PtVTe3S (P3m1)

PtVTe3S was built from PtPdTe3S (P3m1; itself made from PdTe2 by substitution) by replacing Pd by V.

Method
Structure relaxed by rVV10 in our DFT code. Also run on that structure: r2SCAN+SOC (VASP). Relaxed separately: the hybrid HSE06+D3(BJ) (our DFT code).

Computing times, on virtual CPUs of a shared AMD EPYC server
Method | k-points | One run
rVV10 (our DFT code) | 10×10×4 | 87 s on 1 CPU
r2SCAN+SOC (VASP) | 10×10×4 | not given
r2SCAN+D3(BJ) (our DFT code) | 10×10×4 | 69 s on 1 CPU
v2-sregTM (VASP) | 10×10×4 | not given
HSE06+D3(BJ) (our DFT code) | 8×8×3 | 84 s on 6 CPUs
PBEsol+DMFT (w2dynamics) | 10×10×4 | not given
One run is the wall time to compute the 6-atom cell from scratch, at fixed geometry with those k-points, plus any analysis of its bands, orbitals and charges, which differs between methods. DMFT's k-points and times are for primitive cells, which can have fewer atoms, and one run covers its bands and all the iterations of its loop.

The formation energy's elemental references include the S8 molecule. HSE06+D3(BJ) (our DFT code): In tests on layered crystals, this functional made a layer's own lattice about 1% too small, and put the layers about 3% too close. HSE06+D3(BJ) tends to make a metal's bands too wide and its moments too large, so a GGA is often nearer to measurement. The density of states is a broadened average over interpolated bands, and can be 20% or more from the value at the Fermi level itself. Bulk PtVTe3S was computed with parallel spins. At its relaxed geometry under rVV10, the lower of two antiparallel starts ends within 15 meV per magnetic atom, so the true order is left open. The geometry comes from the rVV10 functional, which tends to make lattice constants too large, by up to about 3%.

Structure
data_PtVTe3S
_symmetry_space_group_name_H-M 'P3m1'
_symmetry_Int_Tables_number 156
_cell_length_a 3.915
_cell_length_b 3.915
_cell_length_c 11.329
_cell_angle_alpha 90
_cell_angle_beta 90
_cell_angle_gamma 120
loop_
_atom_site_label
_atom_site_fract_x
_atom_site_fract_y
_atom_site_fract_z
S1 0.6667 0.3333 0.3895
V1 0 0 0.4722
Te1 0.3333 0.6667 0.1367
Te2 0.3333 0.6667 0.6259
Te3 0.6667 0.3333 0.8723
Pt1 0 0 0.0033

Stability
At 0 K, rVV10 finds no imaginary vibration at the zone centre.

Properties
Property | rVV10 | HSE06+D3(BJ) | r2SCAN+SOC
Formation energy (eV/atom) | −0.412 | −0.635 | n/a
Spin moment per atom (μB) | 0.26 | 0.31 | 0.27
Volume per atom (Å³) | 25.07 | 22.22 | n/a
Bulk modulus (GPa) | 45 | n/a | n/a
Density of states at E_F (states/eV per atom) | 0.60 | 0.28 | 0.50
Shear modulus (GPa) | 18 | n/a | n/a

It has no band gap in rVV10, and the states at the Fermi level are mainly V d and Te p. It has none in HSE06+D3(BJ) either. Dynamical mean-field theory (PBEsol+DMFT in w2dynamics; U = 4.9 eV and J = 0.64 eV on V d; a static U of 3 eV on S p and 2 eV on Te p) describes the paramagnet at 600 K. Such results depend on U and J, and some true Mott insulators stay metals. The paramagnet is a metal whose carriers scatter strongly off the large moments of V, so no mass enhancement is given. It has unscreened d moments of up to 2.0 μB.